Relaxed structures: V4N3

In V4N3, one V atom in 20 (5-fold site) was replaced by Ti or Fe. All runs used one cell of 35 atoms, in which the atoms and the lattice relaxed.

V4N3 (I4/mmm), relaxed in r2SCAN+rVV10:
{"group": "I4/mmm", "cell": {"a": 4.053, "c": 7.943}, "sites": [["N", "2a", 0, 0, 0], ["N", "4d", 0, 0.5, 0.25], ["V", "4c", 0, 0.5, 0], ["V", "4e", 0, 0, 0.2555]]}

Ti substituting for V (5-fold site) in V4N3 (I4/mmm), 1 in 20, relaxed in r2SCAN:
{"group": "I4", "cell": {"a": 9.104, "c": 7.977}, "sites": [["N", "2a", 0, 0, 0.9993], ["N", "4b", 0, 0.5, 0.2498], ["N", "8c", 0.0998, 0.1993, 0.7499], ["N", "8c", 0.0998, 0.6998, 0.4995], ["N", "8c", 0.1004, 0.2016, 0.2512], ["Ti", "2a", 0, 0, 0.2472], ["V", "2a", 0, 0, 0.7536], ["V", "4b", 0, 0.5, 0.4997], ["V", "8c", 0.1005, 0.6994, 0.7532], ["V", "8c", 0.1009, 0.6988, 0.2445], ["V", "8c", 0.102, 0.2011, 0.9984], ["V", "8c", 0.1028, 0.2051, 0.5035]]}

Ti substituting for V (5-fold site) in V4N3 (I4/mmm), 1 in 20, relaxed in PBEsol:
{"group": "I4", "cell": {"a": 9.045, "c": 7.962}, "sites": [["N", "2a", 0, 0, 0.9992], ["N", "4b", 0, 0.5, 0.2495], ["N", "8c", 0.0998, 0.6998, 0.5], ["N", "8c", 0.1004, 0.1993, 0.7497], ["N", "8c", 0.101, 0.2021, 0.2501], ["Ti", "2a", 0, 0, 0.2454], ["V", "2a", 0, 0, 0.7564], ["V", "4b", 0, 0.5, 0.4994], ["V", "8c", 0.0997, 0.6997, 0.747], ["V", "8c", 0.1001, 0.6988, 0.2528], ["V", "8c", 0.1017, 0.2008, 0.9982], ["V", "8c", 0.1019, 0.2037, 0.5024]]}

Ti substituting for V (5-fold site) in V4N3 (I4/mmm), 1 in 20, relaxed in r2SCAN+rVV10:
{"group": "I4", "cell": {"a": 9.087, "c": 7.961}, "sites": [["N", "2a", 0, 0, 0.9992], ["N", "4b", 0, 0.5, 0.2499], ["N", "8c", 0.0998, 0.6999, 0.4994], ["N", "8c", 0.0999, 0.1993, 0.7501], ["N", "8c", 0.1004, 0.2017, 0.2513], ["Ti", "2a", 0, 0, 0.248], ["V", "2a", 0, 0, 0.7524], ["V", "4b", 0, 0.5, 0.4998], ["V", "8c", 0.1004, 0.6995, 0.7536], ["V", "8c", 0.1009, 0.6988, 0.2437], ["V", "8c", 0.1019, 0.2011, 0.9987], ["V", "8c", 0.1027, 0.2049, 0.5035]]}

Fe substituting for V (5-fold site) in V4N3 (I4/mmm), 1 in 20, spin-polarized, relaxed in r2SCAN (doubtful):
{"group": "I4", "cell": {"a": 9.112, "c": 7.982}, "sites": [["Fe", "2a", 0, 0, 0.2922], ["N", "2a", 0, 0, 0.9989], ["N", "4b", 0, 0.5, 0.2486], ["N", "8c", 0.099, 0.2019, 0.2462], ["N", "8c", 0.0995, 0.1999, 0.747], ["N", "8c", 0.1004, 0.6995, 0.5004], ["V", "2a", 0, 0, 0.7483], ["V", "4b", 0, 0.5, 0.4985], ["V", "8c", 0.1001, 0.1996, 0.9971], ["V", "8c", 0.1012, 0.7013, 0.7571], ["V", "8c", 0.1022, 0.2046, 0.497], ["V", "8c", 0.1028, 0.7018, 0.2467]]}

Fe substituting for V (5-fold site) in V4N3 (I4/mmm), 1 in 20, spin-polarized, relaxed in PBEsol:
{"group": "I4", "cell": {"a": 9.021, "c": 7.943}, "sites": [["Fe", "2a", 0, 0, 0.2728], ["N", "2a", 0, 0, 0.005], ["N", "4b", 0, 0.5, 0.2492], ["N", "8c", 0.1, 0.7001, 0.5001], ["N", "8c", 0.1006, 0.1997, 0.2477], ["N", "8c", 0.1022, 0.1987, 0.7483], ["V", "2a", 0, 0, 0.7542], ["V", "4b", 0, 0.5, 0.4994], ["V", "8c", 0.0958, 0.6994, 0.7469], ["V", "8c", 0.0988, 0.6993, 0.2543], ["V", "8c", 0.1001, 0.2003, 0.4972], ["V", "8c", 0.1012, 0.1986, 0.9983]]}

Fe substituting for V (5-fold site) in V4N3 (I4/mmm), 1 in 20, spin-polarized, relaxed in r2SCAN+rVV10 (doubtful):
{"group": "I4", "cell": {"a": 9.09, "c": 7.964}, "sites": [["Fe", "2a", 0, 0, 0.292], ["N", "2a", 0, 0, 0.9993], ["N", "4b", 0, 0.5, 0.2484], ["N", "8c", 0.0991, 0.2018, 0.2462], ["N", "8c", 0.0997, 0.1998, 0.747], ["N", "8c", 0.1003, 0.6996, 0.5006], ["V", "2a", 0, 0, 0.7481], ["V", "4b", 0, 0.5, 0.4983], ["V", "8c", 0.1001, 0.1994, 0.9972], ["V", "8c", 0.1008, 0.7013, 0.7576], ["V", "8c", 0.1022, 0.2046, 0.4969], ["V", "8c", 0.1025, 0.7017, 0.2464]]}
